Relaxed structures: Ba2AuCuAs2

In Ba2AuCuAs2 at 6 GPa, every As atom was replaced by P or Bi. Each began in the structure of Ba2AuCuAs2, and the atoms and the lattice relaxed at 6 GPa within its symmetry.

Ba2AuCuAs2 (P-6m2), at 6 GPa, relaxed in PBEsol (VASP):
{"group": "P-6m2", "cell": {"a": 4.334, "c": 8.63}, "sites": [["As", "1b", 0, 0, 0.5], ["As", "1c", "1/3", "2/3", 0], ["Au", "1d", "1/3", "2/3", 0.5], ["Ba", "2i", "2/3", "1/3", 0.2457], ["Cu", "1a", 0, 0, 0]]}

Ba2AuCuAs2 (P-6m2), at 6 GPa, relaxed in PBEsol+D3 (GPAW):
{"group": "P-6m2", "cell": {"a": 4.315, "c": 8.556}, "sites": [["As", "1b", 0, 0, 0.5], ["As", "1c", "1/3", "2/3", 0], ["Au", "1d", "1/3", "2/3", 0.5], ["Ba", "2i", "2/3", "1/3", 0.2446], ["Cu", "1a", 0, 0, 0]]}

Ba2AuCuAs2 (P-6m2), at 6 GPa, relaxed in optPBE-vdW (VASP):
{"group": "P-6m2", "cell": {"a": 4.44, "c": 8.682}, "sites": [["As", "1b", 0, 0, 0.5], ["As", "1c", "1/3", "2/3", 0], ["Au", "1d", "1/3", "2/3", 0.5], ["Ba", "2i", "2/3", "1/3", 0.2464], ["Cu", "1a", 0, 0, 0]]}

Ba2AuCuP2 (P-6m2), at 6 GPa, relaxed in r2SCAN (VASP):
{"group": "P-6m2", "cell": {"a": 4.211, "c": 8.897}, "sites": [["Au", "1d", "1/3", "2/3", 0.5], ["Ba", "2i", "2/3", "1/3", 0.2442], ["Cu", "1a", 0, 0, 0], ["P", "1b", 0, 0, 0.5], ["P", "1c", "1/3", "2/3", 0]]}

Ba2AuCuP2 (P-6m2), at 6 GPa, relaxed in PBEsol (VASP):
{"group": "P-6m2", "cell": {"a": 4.163, "c": 8.791}, "sites": [["Au", "1d", "1/3", "2/3", 0.5], ["Ba", "2i", "2/3", "1/3", 0.2432], ["Cu", "1a", 0, 0, 0], ["P", "1b", 0, 0, 0.5], ["P", "1c", "1/3", "2/3", 0]]}

Ba2AuCuP2 (P-6m2), at 6 GPa, relaxed in PBEsol+D3 (GPAW):
{"group": "P-6m2", "cell": {"a": 4.146, "c": 8.743}, "sites": [["Au", "1d", "1/3", "2/3", 0.5], ["Ba", "2i", "2/3", "1/3", 0.2426], ["Cu", "1a", 0, 0, 0], ["P", "1b", 0, 0, 0.5], ["P", "1c", "1/3", "2/3", 0]]}

Ba2AuCuP2 (P-6m2), at 6 GPa, relaxed in optPBE-vdW (VASP):
{"group": "P-6m2", "cell": {"a": 4.273, "c": 8.798}, "sites": [["Au", "1d", "1/3", "2/3", 0.5], ["Ba", "2i", "2/3", "1/3", 0.2446], ["Cu", "1a", 0, 0, 0], ["P", "1b", 0, 0, 0.5], ["P", "1c", "1/3", "2/3", 0]]}

Ba2AuCuBi2 (P-6m2), at 6 GPa, relaxed in r2SCAN (VASP) (doubtful):
{"group": "P-6m2", "cell": {"a": 4.736, "c": 8.83}, "sites": [["Au", "1d", "1/3", "2/3", 0.5], ["Ba", "2i", "2/3", "1/3", 0.2484], ["Bi", "1b", 0, 0, 0.5], ["Bi", "1c", "1/3", "2/3", 0], ["Cu", "1a", 0, 0, 0]]}

Ba2AuCuBi2 (P-6m2), at 6 GPa, relaxed in PBEsol (VASP):
{"group": "P-6m2", "cell": {"a": 4.708, "c": 8.554}, "sites": [["Au", "1d", "1/3", "2/3", 0.5], ["Ba", "2i", "2/3", "1/3", 0.248], ["Bi", "1b", 0, 0, 0.5], ["Bi", "1c", "1/3", "2/3", 0], ["Cu", "1a", 0, 0, 0]]}

Ba2AuCuBi2 (P-6m2), at 6 GPa, relaxed in PBEsol+D3 (GPAW):
{"group": "P-6m2", "cell": {"a": 4.702, "c": 8.362}, "sites": [["Au", "1d", "1/3", "2/3", 0.5], ["Ba", "2i", "2/3", "1/3", 0.2468], ["Bi", "1b", 0, 0, 0.5], ["Bi", "1c", "1/3", "2/3", 0], ["Cu", "1a", 0, 0, 0]]}

Ba2AuCuBi2 (P-6m2), at 6 GPa, relaxed in optPBE-vdW (VASP):
{"group": "P-6m2", "cell": {"a": 4.798, "c": 8.697}, "sites": [["Au", "1d", "1/3", "2/3", 0.5], ["Ba", "2i", "2/3", "1/3", 0.248], ["Bi", "1b", 0, 0, 0.5], ["Bi", "1c", "1/3", "2/3", 0], ["Cu", "1a", 0, 0, 0]]}
